Relaxed structures: InCu7O4

One point defect at a time was put into InCu7O4: O vacancy (3-fold site); Cu vacancy (site 2 of 4). The perfect cell has 24 atoms. Its lattice was held, and the atoms relaxed.

InCu7O4 (P2/m), relaxed in PBEsol (VASP):
{"group": "P2/m", "cell": {"a": 4.292, "b": 5.762, "c": 6.83, "beta": 100.76}, "sites": [["Cu", "1a", 0, 0, 0], ["Cu", "1b", 0, 0.5, 0], ["Cu", "1c", 0, 0, 0.5], ["Cu", "4o", 0.4499, 0.25, 0.7939], ["In", "1f", 0, 0.5, 0.5], ["O", "2m", 0.1739, 0, 0.7711], ["O", "2n", 0.2959, 0.5, 0.2306]]}

A neutral O vacancy (3-fold site) in InCu7O4 (P2/m), 24-atom cell, relaxed in PBEsol (VASP):
23
Lattice="0.8011 -5.762 4.2164 0.8011 5.762 4.2164 -6.0291 0 4.2164" pbc="T T T"
Cu -1.05 -1.5 2.324
Cu -0.892 1.444 2.343
O -0.851 -0.035 3.48
Cu 0.746 2.881 4.232
Cu -2.554 0 4.262
In -2.595 -2.881 4.387
O -4.246 -0.089 5.06
O -0.323 -2.881 5.43
O -0.693 2.881 5.394
Cu -4.444 -1.689 6.174
Cu -4.179 1.409 6.153
Cu -0.249 1.5 6.54
Cu -0.091 -1.444 6.559
O -3.889 2.881 7.216
O -0.05 0.035 7.696
Cu -5.191 -2.881 8.124
In -2.238 -2.881 8.084
Cu -5.126 -5.667 8.424
Cu -5.126 -0.095 8.424
Cu -1.753 0 8.478
O -3.445 0.089 9.276
Cu -3.378 -1.409 10.37
Cu -3.643 1.689 10.391

A neutral Cu vacancy (site 2 of 4) in InCu7O4 (P2/m), 24-atom cell, relaxed in PBEsol (VASP):
{"group": "C2/m", "cell": {"a": 8.584, "b": 11.524, "c": 7.357, "beta": 114.21}, "sites": [["Cu", "2d", 0, 0.5, 0.5], ["Cu", "4e", 0.25, 0.25, 0], ["Cu", "4i", 0.2476, 0, 0.0079], ["Cu", "8j", 0.0729, 0.1237, 0.2063], ["Cu", "8j", 0.0739, 0.3705, 0.207], ["In", "4h", 0, 0.2295, 0.5], ["O", "4i", 0.0446, 0.5, 0.7678], ["O", "4i", 0.0539, 0, 0.7768], ["O", "8j", 0.2186, 0.2474, 0.2334]]}
